Computed properties of Ti2Pd3NiGe3 (Amm2)

The starting structure is that of TiPdGe (P-62m), with 1/3 of the Ti replaced by Ni in one ordered arrangement.

We optimised the atoms and lattice with plane-wave r2SCAN in VASP, keeping the symmetry. We then ran rev-vdW-DF2 (VASP) on the result. For comparison we relaxed it with PBEsol (GPAW) and the machine-learned potential SevenNet-l3i5.

Computing times, on virtual CPUs of a shared Intel Xeon server
Method | k-points | One run
r2SCAN (VASP) | 8×6×6 | not given
r2SCAN (GPAW) | 8×6×6 | 5 min on 8 CPUs
PBEsol (GPAW) | 8×6×6 | 2 min on 6 CPUs
rev-vdW-DF2 (VASP) | 8×6×6 | not given
LAK (VASP) | 8×6×6 | not given
SevenNet-l3i5 | n/a | under 1 s on 1 CPU
One run is the wall time to compute the 9-atom cell from scratch, at fixed geometry with those k-points, plus any analysis of its bands, orbitals and charges, which differs between methods.

A machine-learned potential finds that this structure, once disturbed, distorts and gains at least 20 meV per atom. The properties listed below are for a state with no moment on Ni. The density of states is a broadened average over interpolated bands, and can be 20% or more from the value at the Fermi level itself.

The crystal is orthorhombic (Amm2). Its primitive cell in extended XYZ format, in Å:
9
Lattice="-3.705 0 0 0 -5.6455 3.257 0 5.6455 3.257" pbc="T T T"
Ti 0 -3.291 1.9
Ti 0 3.291 1.9
Ni 0 0 2.707
Ge -1.852 -1.68 3.197
Ge 0 0 0.222
Ge -1.852 1.68 3.197
Pd -1.852 0 4.975
Pd -1.852 4.051 3.98
Pd -1.852 -4.051 3.98

Property | Method and value
Formation energy (eV/atom) | r2SCAN gives −0.499, PBEsol gives −0.545, SevenNet-l3i5 gives −0.545
Volume per atom (Å³) | r2SCAN gives 15.14, PBEsol gives 14.85, SevenNet-l3i5 gives 15.43
Bulk modulus (GPa) | SevenNet-l3i5 gives 149
Density of states at E_F (states/eV per atom) | r2SCAN gives 0.86, PBEsol gives 0.95, rev-vdW-DF2 gives 0.96

It has no band gap in r2SCAN, and the states at the Fermi level are mainly Ti d and Pd d.

At 0 K, SevenNet-l3i5 finds it unstable, with imaginary vibration in a supercell of 72 atoms (down to 63i cm⁻¹).